Relaxed structures: Ni2SiO4

In Ni2SiO4, the spins of the Ni atoms were started parallel, alternating in sign from one plane of Ni to the next, or absent. The atoms, the lattice and the sizes of the moments relaxed in each state.

Ni2SiO4 (Fd-3m), spins ferromagnetic, relaxed in PBEsol (VASP):
{"group": "Fd-3m", "origin": 2, "cell": {"a": 8.021}, "sites": [["Ni", "16c", 0, 0, 0], ["O", "32e", 0.0051, 0.0051, 0.7449], ["Si", "8b", 0.125, 0.125, 0.625]]}

Ni2SiO4 (started in Fd-3m), spins alternating (001) planes, relaxed in PBEsol (VASP):
{"group": "I4_1/amd", "origin": 2, "cell": {"a": 5.672, "c": 8.025}, "sites": [["Ni", "8d", 0, 0, 0.5], ["O", "16h", 0, 0.0103, 0.7552], ["Si", "4a", 0, 0.25, 0.875]]}

Ni2SiO4 (Fd-3m), no spin, relaxed in PBEsol (VASP):
{"group": "Fd-3m", "origin": 2, "cell": {"a": 7.996}, "sites": [["Ni", "16c", 0, 0, 0], ["O", "32e", 0.0045, 0.0045, 0.7455], ["Si", "8b", 0.125, 0.125, 0.625]]}
